Relaxed structures from a DFT study of interstitial O in CdS (P63mc)

They can include metastable forms and reference structures, such as a clean host or a free molecule. Learned potentials proposed many of the starting structures, and made any amorphous part.

A periodic cell (Cd24OS24, charge -2), relaxed in r2SCAN+rVV10:
49
Lattice="8.2872 0 -6.7361 -4.1436 7.1769 -6.7361 4.1436 7.1769 6.7361" pbc="T T T"
O 4.383 7.313 -12.287
Cd 5.809 8.124 -10.516
Cd 4.194 4.851 -10.144
Cd 2.178 8.387 -10.105
S 6.165 8.294 -7.77
S 4.135 4.834 -7.564
S 2.174 8.413 -7.533
Cd 8.187 9.477 -6.85
Cd 2.018 5.988 -6.77
Cd 6.294 5.969 -6.79
Cd 4.269 9.676 -6.813
Cd 8.348 2.111 -6.559
Cd -2.295 6.157 -6.583
Cd 6.704 13.448 -6.44
S 4.216 2.388 -4.258
S 8.241 9.61 -4.287
S 2.148 5.949 -4.204
S 6.28 6.072 -4.216
S -0.186 9.448 -4.249
S 4.064 9.578 -4.232
S 8.195 2.751 -4.007
S -1.82 5.695 -4.041
S 6.114 13.113 -3.969
Cd 4.258 4.781 -3.42
Cd 1.959 8.367 -3.443
Cd 6.169 8.455 -3.389
Cd -0.077 11.845 -3.424
Cd 4.026 11.926 -3.262
Cd 0.241 4.62 -3.177
Cd 8.37 5.065 -3.124
S 2.25 1.287 -0.997
S 4.248 4.841 -0.872
S 2.05 8.335 -0.888
S 10.295 8.458 -0.943
S 0.015 11.844 -0.924
S 6.165 8.419 -0.845
S 0.067 4.613 -0.673
S 3.999 12.053 -0.736
S 8.555 4.976 -0.62
Cd 8.27 9.612 -0.057
Cd 4.238 2.44 -0.03
Cd 2.106 5.94 -0.037
Cd 6.345 6.003 -0.028
Cd 4.071 9.635 -0.049
S 6.146 5.909 2.498
S 2.122 6.066 2.491
S 4.216 9.512 2.474
Cd 6.298 8.312 3.263
Cd 2.067 8.466 3.294

A periodic cell (Cd24OS24), relaxed in r2SCAN+rVV10:
49
Lattice="8.2872 0 -6.7361 -4.1436 7.1769 -6.7361 4.1436 7.1769 6.7361" pbc="T T T"
Cd 2.104 8.372 -10.099
O 5.543 5.743 -9.716
S 2.034 8.391 -7.573
S 6.168 8.455 -7.644
S 3.889 4.652 -7.42
Cd 6.044 5.947 -7.274
Cd 4.097 9.611 -6.761
Cd 8.237 9.57 -6.757
Cd 8.23 2.413 -6.748
Cd 1.925 6.029 -6.699
Cd -2.188 5.988 -6.631
S 6.23 5.995 -4.512
S 0.136 9.759 -4.267
S 4.154 2.385 -4.154
S 8.278 2.433 -4.22
S 2.199 6.092 -4.198
S 8.258 9.527 -4.233
S 4.181 9.634 -4.226
S 6.121 13.181 -4.238
S -1.679 6.253 -4.116
Cd 4.274 4.83 -3.484
Cd 8.216 4.865 -3.472
Cd 6.188 8.268 -3.462
Cd 0.268 4.759 -3.362
Cd 2.114 8.467 -3.364
Cd -1.957 8.7 -3.415
Cd 2.08 1.231 -3.308
Cd 4.067 12.001 -3.342
Cd 7.859 11.738 -3.184
S -0.009 4.787 -0.865
S 4.091 4.824 -0.931
S 8.2 4.808 -0.918
S 6.141 8.338 -0.909
S 2.035 1.2 -0.779
S 2.035 8.41 -0.837
S 10.311 8.378 -0.836
S -0.063 11.99 -0.798
S 4.022 11.991 -0.803
Cd 4.114 2.46 -0.066
Cd 2.041 6.012 -0.022
Cd 6.14 5.973 -0.018
Cd 10.254 5.975 -0.04
Cd 4.126 9.583 -0.02
Cd 8.197 9.435 0.064
S 2.061 6.035 2.518
S 6.201 6.058 2.512
S 4.166 9.587 2.523
Cd 4.144 4.921 3.401
Cd 2.075 8.426 3.366

A periodic cell (Cd24OS24, charge +2, atomic moments summing to 1.4 μB), relaxed in r2SCAN+rVV10:
49
Lattice="8.2872 0 -6.7361 -4.1436 7.1769 -6.7361 4.1436 7.1769 6.7361" pbc="T T T"
O 2.737 6.34 -10.453
Cd 4.489 4.733 -9.954
S 6.251 8.388 -7.552
S 4.204 4.786 -7.498
S 2.099 8.382 -7.488
Cd 2.114 5.97 -6.753
Cd 4.185 2.383 -6.703
Cd -2.032 6.026 -6.727
Cd 6.279 6.012 -6.701
Cd 4.196 9.567 -6.714
S 5.682 13.067 -4.621
S 4.237 2.372 -4.176
S 8.414 2.452 -4.247
S -1.956 6.047 -4.207
S 2.14 5.974 -4.224
S 6.245 6.035 -4.181
S 4.175 9.526 -4.188
S 0.07 9.585 -4.189
S 8.299 9.651 -4.215
Cd 2.133 1.227 -3.354
Cd 0.087 4.811 -3.357
Cd 4.197 4.788 -3.368
Cd 8.309 4.836 -3.433
Cd 2.091 8.327 -3.349
Cd -1.995 8.416 -3.333
Cd 6.277 8.409 -3.317
Cd 6.382 1.545 -3.189
Cd 3.814 11.775 -3.217
S 8.266 4.755 -0.879
S 10.402 8.443 -0.885
S 0.087 11.958 -0.864
S 2.118 1.209 -0.835
S 0.029 4.811 -0.832
S 4.158 4.788 -0.838
S 2.107 8.381 -0.822
S 6.266 8.389 -0.801
S 4.166 11.949 -0.787
Cd 10.398 5.996 -0.509
Cd 0.061 2.416 -0.046
Cd 4.154 2.421 0.022
Cd 2.101 5.987 -0.001
Cd 6.218 5.986 -0.037
Cd 4.18 9.539 0.023
Cd 0.036 9.569 -0.018
S 2.102 6.044 2.544
S 6.194 6.027 2.505
S 4.215 9.606 2.546
Cd 4.141 4.79 3.323
Cd 2.106 8.457 3.3

A periodic cell (Cd24OS24, charge -1, atomic moments summing to 0.8 μB), relaxed in r2SCAN+rVV10:
49
Lattice="8.2872 0 -6.7361 -4.1436 7.1769 -6.7361 4.1436 7.1769 6.7361" pbc="T T T"
O 4.436 7.348 -12.295
Cd 5.957 8.22 -10.359
Cd 4.132 4.784 -10.082
Cd 2.115 8.37 -10.058
S 6.194 8.315 -7.707
S 4.13 4.819 -7.536
S 2.169 8.411 -7.514
Cd 6.277 5.964 -6.772
Cd 8.228 9.502 -6.807
Cd 4.259 9.669 -6.78
Cd 2.023 5.992 -6.748
Cd -2.222 6.149 -6.63
Cd 6.647 13.406 -6.483
S 8.258 9.579 -4.254
S 4.207 2.396 -4.246
S 2.108 5.961 -4.194
S 6.256 6.047 -4.215
S -0.137 9.496 -4.239
S 4.085 9.578 -4.216
S 8.192 2.628 -4.082
S -1.949 5.768 -4.086
S 6.127 13.119 -4.016
Cd 4.216 4.787 -3.41
Cd 1.986 8.376 -3.426
Cd 6.176 8.428 -3.374
Cd -0.053 11.895 -3.406
Cd 0.155 4.656 -3.262
Cd 4.033 11.936 -3.288
Cd 8.336 4.986 -3.206
S 2.241 1.282 -0.996
S 4.237 4.841 -0.869
S 2.054 8.341 -0.878
S 10.346 8.448 -0.909
S 0.043 11.881 -0.89
S 6.188 8.414 -0.838
S 4.025 12.045 -0.757
S 0.047 4.642 -0.743
S 8.527 4.935 -0.7
Cd 4.086 9.621 -0.056
Cd 4.235 2.452 -0.028
Cd 2.101 5.942 -0.049
Cd 6.346 5.991 -0.042
Cd 8.288 9.591 -0.039
Cd 0.096 2.177 0.114
S 6.161 5.933 2.489
S 2.1 6.027 2.485
S 4.185 9.523 2.473
Cd 6.278 8.337 3.247
Cd 2.074 8.415 3.308

A periodic cell (Cd24OS24, charge +1, atomic moments summing to 0.7 μB), relaxed in r2SCAN+rVV10:
49
Lattice="8.2872 0 -6.7361 -4.1436 7.1769 -6.7361 4.1436 7.1769 6.7361" pbc="T T T"
O 2.802 6.357 -10.376
Cd 4.482 4.756 -9.941
S 6.245 8.389 -7.556
S 4.204 4.776 -7.478
S 2.096 8.395 -7.486
Cd 2.103 5.975 -6.775
Cd 4.191 2.363 -6.7
Cd -2.045 6.015 -6.74
Cd 6.275 6.012 -6.698
Cd 4.196 9.574 -6.7
S 5.751 13.049 -4.562
S 8.413 2.446 -4.263
S 4.246 2.355 -4.172
S -1.951 6.044 -4.214
S 2.13 5.967 -4.235
S 6.24 6.026 -4.176
S 4.159 9.514 -4.181
S 0.064 9.59 -4.186
S 8.295 9.668 -4.215
Cd 2.134 1.202 -3.365
Cd 0.085 4.795 -3.367
Cd 4.186 4.78 -3.381
Cd 8.308 4.824 -3.417
Cd 2.09 8.32 -3.349
Cd -1.995 8.417 -3.341
Cd 6.276 8.413 -3.334
Cd 3.889 11.816 -3.26
Cd 6.398 1.503 -3.199
S 8.266 4.757 -0.876
S 10.398 8.449 -0.915
S 0.06 11.977 -0.868
S 2.115 1.208 -0.842
S 0.028 4.816 -0.84
S 4.149 4.787 -0.848
S 2.097 8.389 -0.819
S 6.262 8.389 -0.813
S 4.16 11.956 -0.801
Cd 10.381 6.022 -0.377
Cd 0.049 2.417 -0.069
Cd 4.148 2.423 0.028
Cd 2.1 5.996 -0.003
Cd 6.215 5.984 -0.048
Cd 0.027 9.592 -0.021
Cd 4.179 9.553 0.012
S 2.087 6.033 2.533
S 6.184 6.012 2.49
S 4.218 9.591 2.535
Cd 4.139 4.807 3.327
Cd 2.102 8.447 3.282

A periodic cell (Cd24OS24, charge +1, atomic moments summing to 0.7 μB), relaxed in r2SCAN+rVV10:
49
Lattice="8.2872 0 -6.7361 -4.1436 7.1769 -6.7361 4.1436 7.1769 6.7361" pbc="T T T"
Cd 2.117 8.364 -10.1
S 2.1 8.355 -7.58
S 4.152 4.762 -7.512
S 6.227 8.368 -7.507
Cd 8.309 2.334 -6.697
Cd 2.076 5.991 -6.73
Cd 6.223 5.972 -6.746
Cd 4.137 9.571 -6.727
S -2.355 5.574 -4.569
S 0.122 9.599 -4.271
S 6.232 13.181 -4.27
S 8.374 2.331 -4.174
S 4.199 2.392 -4.194
S 2.177 6.026 -4.21
S 6.269 5.954 -4.217
S 8.295 9.504 -4.186
S 4.202 9.559 -4.205
O -1.321 6.431 -3.73
Cd 4.175 11.963 -3.466
Cd 2.084 1.246 -3.441
Cd 4.219 4.779 -3.373
Cd 8.327 4.757 -3.389
Cd 6.227 8.313 -3.347
Cd 2.143 8.4 -3.339
Cd 0.345 4.737 -3.171
Cd -1.91 8.649 -3.228
Cd 8.037 11.807 -3.23
S 2.085 1.214 -0.886
S 8.277 4.764 -0.854
S -0.032 11.898 -0.9
S 4.229 11.931 -0.923
S 4.141 4.781 -0.843
S 2.09 8.368 -0.817
S 6.226 8.361 -0.817
S 10.384 8.369 -0.82
S 0.028 4.758 -0.725
Cd 2.105 13.125 -0.419
Cd 4.173 2.38 -0.071
Cd 10.354 5.958 -0.075
Cd 2.113 5.995 0.041
Cd 6.215 5.963 -0.017
Cd 0.031 9.544 0.03
Cd 8.303 9.525 0.017
Cd 4.16 9.575 -0.02
S 6.244 6.016 2.525
S 4.141 9.661 2.523
S 2.094 6.01 2.561
Cd 4.171 4.803 3.292
Cd 2.119 8.4 3.393

A periodic cell (Cd24OS24, charge +1, atomic moments summing to 0.7 μB), relaxed in r2SCAN+rVV10:
49
Lattice="8.2872 0 -6.7361 -4.1436 7.1769 -6.7361 4.1436 7.1769 6.7361" pbc="T T T"
Cd 5.878 8.21 -10.171
S 6.189 8.382 -7.682
S 4.11 4.791 -7.594
S 2.034 8.392 -7.542
Cd 8.185 2.404 -6.791
Cd 2.043 5.981 -6.778
Cd 6.165 6.006 -6.763
Cd 4.137 9.58 -6.774
O -0.654 9.136 -4.837
S 8.186 2.462 -4.255
S 8.256 9.583 -4.282
S 4.112 2.418 -4.2
S -2.084 5.9 -4.227
S 2.068 5.962 -4.238
S 6.185 6.013 -4.229
S 4.208 9.611 -4.243
S 6.212 13.199 -4.2
S 0.34 9.785 -3.793
Cd 6.164 1.218 -3.356
Cd 4.15 4.799 -3.372
Cd 8.242 4.828 -3.362
Cd 6.25 8.386 -3.367
Cd 10.311 8.441 -3.393
Cd 8.241 11.931 -3.388
Cd 4.163 11.989 -3.372
Cd 0.016 4.802 -3.341
Cd 2.374 8.222 -3.277
S 1.899 1.124 -0.921
S 10.273 8.378 -0.866
S 4.119 11.962 -0.851
S -0.044 4.805 -0.825
S 4.102 4.772 -0.817
S 8.254 4.788 -0.843
S 2.081 8.367 -0.788
S 6.179 8.37 -0.842
S -0.057 11.985 -0.79
Cd 3.985 2.323 -0.357
Cd -0.035 9.56 -0.078
Cd 2.028 5.964 -0.001
Cd 6.186 5.976 -0.036
Cd 10.292 6.012 0.011
Cd 4.143 9.591 0.012
Cd 8.233 9.586 -0.003
Cd 2.056 13.122 -0.012
S 1.998 6.039 2.522
S 6.241 5.996 2.497
S 4.107 9.606 2.531
Cd 6.172 8.395 3.281
Cd 4.098 5.148 3.462

A periodic cell (Cd24OS24), relaxed in r2SCAN+rVV10:
49
Lattice="8.2872 0 -6.7361 -4.1436 7.1769 -6.7361 4.1436 7.1769 6.7361" pbc="T T T"
Cd 2.087 8.362 -10.115
S 6.167 8.372 -7.784
S 2.108 8.36 -7.584
S 4.105 4.761 -7.521
Cd 6.143 6.073 -6.796
Cd 8.202 9.459 -6.797
Cd 4.192 9.574 -6.801
Cd 4.147 2.377 -6.697
Cd 8.113 2.606 -6.716
Cd 2.043 5.983 -6.714
Cd 6.267 13.173 -6.733
O -2.43 7.668 -6.482
S 6.235 5.97 -4.255
S 0.024 9.525 -4.264
S 4.164 9.54 -4.253
S 4.134 2.367 -4.166
S 8.262 2.428 -4.216
S 2.085 5.966 -4.192
S 8.271 9.513 -4.249
S 6.226 13.145 -4.2
S -2.08 5.762 -4.064
Cd -2.094 8.252 -3.705
Cd 4.18 4.784 -3.406
Cd 8.312 4.812 -3.37
Cd 6.216 8.335 -3.384
Cd 2.094 8.365 -3.385
Cd -0.01 11.893 -3.394
Cd 4.165 11.917 -3.405
Cd 0.074 4.719 -3.319
Cd 8.214 11.863 -3.308
S 2.056 1.65 -0.852
S 4.195 4.898 -0.872
S -0.06 11.855 -0.87
S 4.172 11.919 -0.865
S 8.319 4.812 -0.836
S -0.016 4.952 -0.816
S 2.08 8.401 -0.849
S 6.24 8.383 -0.85
S 10.357 8.384 -0.845
Cd 4.296 2.528 -0.042
Cd 2.111 6.023 0.006
Cd 6.274 6.017 0.006
Cd 4.169 9.537 0.003
Cd 2.049 12.71 0.166
S 6.219 5.927 2.545
S 2.102 5.984 2.536
S 4.179 9.531 2.533
Cd 2.079 8.383 3.348
Cd 6.225 8.283 3.383

A periodic cell (Cd24OS24), relaxed in r2SCAN+rVV10:
49
Lattice="8.2872 0 -6.7361 -4.1436 7.1769 -6.7361 4.1436 7.1769 6.7361" pbc="T T T"
Cd 4.163 4.824 -10.16
O 1.293 8.814 -8.126
S 4.209 4.738 -7.628
S 6.331 8.37 -7.61
S 2.304 8.266 -6.902
Cd -2.067 5.996 -6.759
Cd 6.219 5.995 -6.755
Cd 8.192 2.418 -6.683
Cd 2.127 5.769 -6.691
Cd 4.377 9.66 -6.727
Cd 6.229 13.172 -6.715
S 4.022 2.483 -4.272
S 8.305 9.614 -4.255
S -0.067 9.653 -4.305
S 2.064 5.948 -4.156
S -2.057 6.023 -4.227
S 6.23 6.01 -4.223
S 4.236 9.635 -4.181
S 6.229 13.236 -4.174
S 8.244 2.416 -4.143
Cd 2.064 8.432 -3.683
Cd 6.081 1.308 -3.482
Cd -0.027 4.783 -3.364
Cd 4.17 4.837 -3.358
Cd 8.315 4.837 -3.4
Cd -2.066 8.41 -3.398
Cd 6.269 8.392 -3.377
Cd 4.172 12.017 -3.357
S 2.075 8.415 -1.041
S 1.917 1.193 -0.87
S 8.314 4.82 -0.857
S 6.2 8.357 -0.851
S -0.004 11.991 -0.862
S -0.003 4.782 -0.83
S 4.128 4.918 -0.847
S 10.329 8.366 -0.847
S 4.142 11.966 -0.832
Cd 3.843 2.566 -0.091
Cd 2.027 6.097 -0.073
Cd 4.1 9.539 -0.074
Cd 0.095 9.595 -0.06
Cd 8.256 9.551 -0.056
Cd 6.249 5.981 0.017
S 2.066 6.043 2.476
S 6.23 6.008 2.543
S 4.103 9.599 2.466
Cd 4.128 4.841 3.334
Cd 6.155 8.411 3.338
Cd 2.064 8.417 3.354

A periodic cell (Cd24OS24, charge -2), relaxed in r2SCAN+rVV10:
49
Lattice="8.2872 0 -6.7361 -4.1436 7.1769 -6.7361 4.1436 7.1769 6.7361" pbc="T T T"
Cd 4.122 5.072 -9.956
Cd 2.327 8.145 -9.951
Cd 5.77 8.092 -9.853
O 3.98 7.049 -8.991
S 4.255 4.442 -7.407
S 6.34 8.428 -7.36
S 1.839 8.562 -7.393
Cd 2.431 6.14 -7.075
Cd 6.225 13.031 -6.856
Cd -1.934 5.961 -6.814
Cd 6.144 5.973 -6.787
Cd 4.104 9.44 -6.762
S 2.184 5.959 -4.371
S 6.053 13.02 -4.38
S 8.268 2.49 -4.337
S -1.948 5.88 -4.322
S 6.188 6.011 -4.205
S 4.068 9.472 -4.185
S 8.297 9.739 -4.093
S 4.294 2.226 -4.048
S -0.272 9.414 -4.012
Cd 0.136 4.795 -3.487
Cd 4.151 4.684 -3.419
Cd 8.268 4.811 -3.443
Cd 1.935 8.302 -3.431
Cd 6.25 8.42 -3.403
Cd -0.077 11.842 -3.41
Cd 4.063 11.875 -3.423
S 1.994 1.172 -0.892
S 8.26 4.682 -0.907
S -0.008 4.829 -0.929
S 10.381 8.264 -0.898
S 2.113 8.419 -0.855
S 0.096 11.963 -0.886
S 4.331 12.01 -0.9
S 4.053 4.743 -0.848
S 6.229 8.276 -0.839
Cd -0.058 2.425 -0.096
Cd 6.183 5.862 -0.061
Cd 4.217 9.62 -0.068
Cd 2.036 6.027 -0.03
Cd 0.105 9.644 0.12
Cd 3.899 2.417 0.219
Cd 8.33 9.287 0.181
S 6.124 5.898 2.486
S 2.069 6.036 2.513
S 4.21 9.538 2.483
Cd 6.269 8.302 3.319
Cd 2.063 8.454 3.316

A periodic cell (Cd24OS24, charge -2), relaxed in r2SCAN+rVV10:
49
Lattice="8.2872 0 -6.7361 -4.1436 7.1769 -6.7361 4.1436 7.1769 6.7361" pbc="T T T"
Cd 4.155 5.171 -9.97
Cd 2.406 8.179 -9.971
Cd 5.877 8.184 -9.947
O 4.133 7.172 -9.072
S 4.158 4.538 -7.427
S 1.849 8.477 -7.426
S 6.407 8.5 -7.411
Cd 2.233 6.058 -6.878
Cd 6.07 6.066 -6.868
Cd 4.12 9.393 -6.868
S 8.297 2.56 -4.385
S -1.913 5.915 -4.382
S 6.081 13.071 -4.394
S 2.184 5.977 -4.271
S 6.191 6.07 -4.267
S 4.091 9.498 -4.267
S 4.345 2.261 -4.081
S -0.214 9.475 -4.073
S 8.319 9.809 -4.081
Cd 0.108 4.79 -3.477
Cd 8.265 4.872 -3.483
Cd 4.102 11.89 -3.481
Cd 4.212 4.705 -3.427
Cd 1.974 8.373 -3.431
Cd 6.269 8.468 -3.435
S 1.995 1.215 -0.923
S 8.244 4.677 -0.944
S 4.066 4.772 -0.861
S -0.067 4.865 -0.937
S 6.247 8.304 -0.868
S 10.364 8.297 -0.924
S 2.107 8.433 -0.862
S 0.062 12.002 -0.922
S 4.255 11.978 -0.942
Cd -0.071 2.454 -0.131
Cd 6.2 5.894 -0.078
Cd 10.33 5.882 -0.143
Cd 2.01 6.025 -0.069
Cd 4.217 9.599 -0.075
Cd 2.166 13.173 -0.129
Cd 8.334 9.371 0.143
Cd 0.138 9.705 0.142
Cd 3.941 2.429 0.15
S 6.158 5.936 2.466
S 2.077 6.077 2.476
S 4.237 9.548 2.471
Cd 4.081 4.723 3.288
Cd 6.32 8.341 3.291
Cd 2.072 8.486 3.289

A periodic cell (Cd48OS48, charge -2), relaxed in r2SCAN+rVV10:
97
Lattice="0 0 13.4722 12.4308 7.1769 0 0 14.3539 0" pbc="T T T"
Cd 2.059 5.895 0.008
Cd 6.351 5.967 0.006
Cd 8.253 9.571 0.033
Cd 4.104 9.65 0.02
Cd 10.425 13.068 0.013
Cd 6.139 13.165 0.004
Cd 12.428 16.697 0.036
Cd 4.214 16.778 0.028
Cd 8.353 16.851 0.003
Cd 0.054 2.099 0.157
Cd 1.854 13.33 0.151
Cd 10.85 20.61 0.263
O 0.229 14.471 1.184
S 3.948 16.621 2.545
S 6.137 5.876 2.552
S 2.092 6.053 2.554
S 4.223 9.485 2.561
S 8.275 9.516 2.577
S 6.297 13.119 2.551
S 10.338 13.246 2.558
S 8.172 16.707 2.551
S 12.39 16.745 2.578
S 12.298 9.907 2.688
S 2.309 12.849 2.683
S 10.244 20.262 2.725
Cd 1.641 15.285 2.917
Cd 10.444 8.357 3.314
Cd 0.03 12.035 3.302
Cd 4.047 4.662 3.358
Cd 6.251 8.242 3.408
Cd 2.081 8.451 3.385
Cd 8.368 11.913 3.381
Cd 6.069 15.507 3.352
Cd 10.277 15.622 3.406
Cd 8.179 19.059 3.443
Cd 0.002 5.054 3.524
Cd 4.388 11.809 3.526
S 2.029 15.507 5.656
S 4.137 4.761 5.909
S 2.089 8.363 5.936
S 10.345 8.359 5.895
S 0.003 11.92 5.888
S 8.304 11.946 5.935
S 6.212 15.526 5.906
S 0.008 4.835 6.035
S 6.21 8.319 5.953
S 4.213 11.914 6.038
S 10.328 15.534 5.953
S 8.256 19.098 5.978
Cd 0.041 2.354 6.623
Cd 2.076 13.183 6.618
Cd 4.053 16.673 6.617
Cd 8.287 9.543 6.749
Cd 12.429 16.72 6.744
Cd 10.372 20.313 6.684
Cd 6.199 5.93 6.819
Cd 2.109 5.982 6.813
Cd 4.156 9.525 6.831
Cd 6.261 13.165 6.819
Cd 10.343 13.154 6.837
Cd 8.258 16.723 6.822
S 0.012 2.369 9.178
S 2.074 13.138 9.175
S 4.181 16.744 9.164
S 10.361 20.314 9.227
S 2.084 5.954 9.347
S 0.001 9.52 9.276
S 8.261 9.562 9.282
S 6.248 5.944 9.353
S 4.139 9.556 9.362
S 6.219 13.149 9.351
S 10.371 13.126 9.368
S 8.296 16.757 9.355
Cd 2.103 15.537 10.003
Cd 4.157 4.726 10.145
Cd 10.376 8.357 10.054
Cd 0.009 11.95 10.056
Cd 6.195 15.56 10.149
Cd 0.021 4.699 10.176
Cd 6.222 8.344 10.171
Cd 2.058 8.354 10.178
Cd 8.288 11.929 10.184
Cd 4.097 11.978 10.169
Cd 10.364 15.537 10.173
Cd 8.35 19.152 10.26
S 2.243 15.636 12.475
S 10.276 8.452 12.552
S 0.032 11.831 12.554
S 0.027 4.619 12.708
S 4.222 4.821 12.675
S 2.081 8.319 12.707
S 6.167 8.385 12.698
S 4.02 12.043 12.699
S 8.256 11.98 12.711
S 10.357 15.485 12.698
S 6.294 15.581 12.679
S 8.522 19.262 12.775

A periodic cell (Cd48OS48), relaxed in r2SCAN+rVV10:
97
Lattice="0 0 13.4722 12.4308 7.1769 0 0 14.3539 0" pbc="T T T"
Cd 2.084 5.992 0.024
Cd 8.306 9.573 0.027
Cd 8.285 16.746 0.031
Cd 2.007 13.128 0.096
S 0.044 2.397 2.506
S 4.31 2.533 2.46
S 6.247 6.049 2.514
S 10.335 5.998 2.483
S 0.021 9.529 2.484
S 4.183 9.579 2.51
S 10.435 13.133 2.511
S 6.406 13.215 2.469
S 2.103 6.017 2.558
S 8.35 9.567 2.56
S 2.486 13.392 2.616
S 8.355 16.774 2.561
Cd 2.224 1.483 3.356
Cd 0.056 4.776 3.378
Cd 8.271 4.821 3.363
Cd 4.199 4.881 3.386
Cd 2.105 8.42 3.387
Cd 6.257 8.413 3.386
Cd 10.431 8.355 3.383
Cd 4.454 11.925 3.36
Cd 8.394 11.951 3.387
Cd 10.396 15.502 3.353
Cd 6.272 15.575 3.371
Cd 12.039 18.902 3.587
O 1.459 12.877 3.766
S 2.084 1.243 5.863
S 4.13 4.765 5.914
S 8.233 4.788 5.902
S 2.072 8.375 5.92
S 6.201 8.371 5.919
S 10.369 8.358 5.916
S 4.178 11.939 5.867
S 8.262 11.948 5.915
S 12.422 11.944 5.913
S 6.217 15.543 5.902
S 10.342 15.491 5.894
S 12.2 18.994 6.097
Cd 1.942 13.089 6.224
Cd 2.064 5.972 6.724
Cd 8.288 9.554 6.726
Cd 8.3 16.744 6.71
Cd 0.01 2.375 6.763
Cd 6.175 5.982 6.759
Cd 4.136 9.578 6.77
Cd 10.339 13.114 6.755
Cd 6.197 13.164 6.767
Cd 4.154 16.725 6.771
Cd 10.233 6.013 6.852
Cd 12.401 16.604 6.854
S 2.078 13.155 8.999
S 8.31 16.754 9.25
S 0.032 2.385 9.295
S 2.084 5.984 9.261
S 6.222 5.991 9.29
S 4.158 9.592 9.302
S 8.304 9.566 9.263
S 10.37 13.146 9.289
S 6.211 13.154 9.296
S 4.147 16.737 9.298
S 10.354 5.997 9.369
S 0.012 9.543 9.37
Cd 0.091 12.004 10.018
Cd 0.025 4.782 10.104
Cd 4.147 4.784 10.093
Cd 2.112 8.357 10.13
Cd 6.233 8.389 10.108
Cd 10.374 8.408 10.131
Cd 4.061 12.021 10.066
Cd 8.287 11.952 10.094
Cd 2.088 15.44 10.058
Cd 10.344 15.534 10.129
Cd 6.245 15.559 10.081
Cd 8.279 19.127 10.123
S 0.029 4.79 12.639
S 4.141 4.807 12.625
S 6.237 8.396 12.642
S 8.295 11.946 12.626
S 0.011 11.967 12.597
S 4.104 12.005 12.625
S 2.095 15.499 12.616
S 6.239 15.56 12.616
S 8.271 4.775 12.653
S 2.096 8.379 12.663
S 10.377 8.388 12.664
S 10.343 15.536 12.659
Cd 0.048 2.389 13.434
Cd 4.15 2.399 13.395
Cd 4.167 9.61 13.438
Cd 10.366 13.133 13.448
Cd 6.217 13.159 13.406
Cd 12.426 16.748 13.409
Cd 10.359 20.326 13.41
Cd 6.209 6 13.452

A periodic cell (Cd48OS48, charge -1, atomic moments summing to 0.8 μB), relaxed in r2SCAN+rVV10:
97
Lattice="0 0 13.4722 12.4308 7.1769 0 0 14.3539 0" pbc="T T T"
Cd 4.241 2.458 0.033
Cd 2.09 5.943 0.011
Cd 6.348 6.005 0.019
Cd 8.286 9.595 0.047
Cd 4.127 9.653 0.022
Cd 10.418 13.11 0.02
Cd 6.188 13.202 0.011
Cd 8.369 16.874 0.019
Cd 0.097 2.191 0.111
Cd 0.022 9.553 0.052
Cd 1.939 13.343 0.101
Cd 10.755 6.208 0.245
O 0.247 0.143 1.219
S 4.005 2.321 2.559
S 6.148 5.931 2.563
S 2.074 6.03 2.559
S 4.169 9.52 2.568
S 8.26 9.538 2.59
S 12.303 9.78 2.643
S 2.169 12.954 2.642
S 6.253 13.146 2.562
S 10.317 13.215 2.565
S 8.206 16.733 2.566
S 12.394 16.746 2.593
S 10.247 5.928 2.722
Cd 1.8 1.048 3.138
Cd 4.069 4.718 3.387
Cd 6.214 8.299 3.424
Cd 2.065 8.419 3.412
Cd 10.367 8.355 3.394
Cd 8.317 11.932 3.414
Cd 6.117 15.536 3.387
Cd 10.293 15.6 3.423
Cd 12.4 19.161 3.401
Cd 8.177 4.735 3.458
Cd 4.28 11.873 3.466
Cd 12.412 12.149 3.463
S 2.036 1.192 5.771
S 4.135 4.807 5.933
S 10.336 8.387 5.946
S 6.217 15.557 5.934
S 12.415 19.133 5.95
S 8.257 4.786 5.997
S 2.077 8.39 5.958
S 6.198 8.365 5.971
S 4.162 11.959 5.99
S 8.287 11.97 5.961
S 12.427 12.012 5.987
S 10.338 15.562 5.969
Cd 0.014 2.392 6.685
Cd 4.089 2.376 6.661
Cd 2.058 13.196 6.688
Cd 2.083 6.001 6.808
Cd 6.198 5.979 6.837
Cd 10.349 5.993 6.754
Cd 4.141 9.573 6.829
Cd 8.268 9.575 6.786
Cd 6.221 13.177 6.807
Cd 10.343 13.173 6.829
Cd 12.426 16.744 6.783
Cd 8.269 16.76 6.832
S 0.013 2.42 9.229
S 4.192 2.443 9.205
S 2.079 13.194 9.231
S 2.091 6.002 9.342
S 10.37 6.004 9.29
S 0.016 9.58 9.315
S 8.289 9.593 9.317
S 6.215 13.182 9.341
S 6.26 5.996 9.365
S 4.159 9.608 9.36
S 10.386 13.168 9.361
S 8.311 16.794 9.365
Cd 2.112 1.247 10.014
Cd 4.168 4.794 10.145
Cd 10.39 8.395 10.098
Cd 0.017 12.001 10.097
Cd 6.209 15.591 10.143
Cd 0.03 4.767 10.184
Cd 2.085 8.4 10.166
Cd 6.231 8.393 10.174
Cd 4.11 12.022 10.181
Cd 8.293 11.978 10.163
Cd 10.38 15.574 10.176
Cd 8.343 4.825 10.256
S 2.245 1.303 12.508
S 10.339 8.463 12.612
S 0.064 11.895 12.608
S 0.044 4.674 12.715
S 4.232 4.847 12.675
S 2.096 8.358 12.697
S 6.202 8.415 12.702
S 8.28 11.994 12.695
S 4.06 12.062 12.713
S 10.383 15.53 12.704
S 6.309 15.611 12.676
S 8.513 4.929 12.773
